Computed properties of Bi2TaNb3Ge4Sb2 (I4mm)

Bi2TaNb3Ge4Sb2 was derived from BiNb2Ge2Sb (P4mm; itself made from TiGeSb by substitution) by replacing 25% of the Nb by Ta in an ordered pattern.

We optimised the atoms and lattice with plane-wave PBEsol in GPAW, keeping the symmetry. For comparison we relaxed it with the machine-learned potential PET-OMat-S.

Computing times, on virtual CPUs of a shared server
Method | k-points | One run
PBEsol (GPAW) | 6×6×6 | 4.6 min on 8 CPUs
r2SCAN (VASP) | 6×6×6 | not given
PET-OMat-S | n/a | under 1 s on 1 CPU
One run is the wall time to compute the 12-atom cell from scratch, at fixed geometry with those k-points, plus any analysis of its bands, orbitals and charges, which differs between methods.

The density of states is a broadened average over interpolated bands, and can be 20% or more from the value at the Fermi level itself. The k-mesh alone can make changes of about 3% in the density of states, so its trend here is hardly resolved.

Formation energy (eV/atom): PBEsol gives −0.275, PET-OMat-S gives −0.174
Volume per atom (Å³): PBEsol gives 19.25, PET-OMat-S gives 20.13
Bulk modulus (GPa): PET-OMat-S gives 116
Density of states within 0.4 eV of E_F (states/eV per atom): PBEsol gives 0.30

It has no band gap in PBEsol.

At 0 K, PET-OMat-S finds no imaginary vibration in a supercell of 48 atoms.

data_Bi2TaNb3Ge4Sb2
_symmetry_space_group_name_H-M 'I4mm'
_symmetry_Int_Tables_number 107
_cell_length_a 5.288
_cell_length_b 5.288
_cell_length_c 16.524
_cell_angle_alpha 90
_cell_angle_beta 90
_cell_angle_gamma 90
loop_
_atom_site_label
_atom_site_fract_x
_atom_site_fract_y
_atom_site_fract_z
Ge1 0.2501 0.2501 0.4997
Ta1 0 0 0.3788
Nb1 0 0 0.8787
Nb2 0 0.5 0.1198
Sb1 0 0.5 0.3097
Bi1 0 0 0.192
Bi2 0 0 0.6925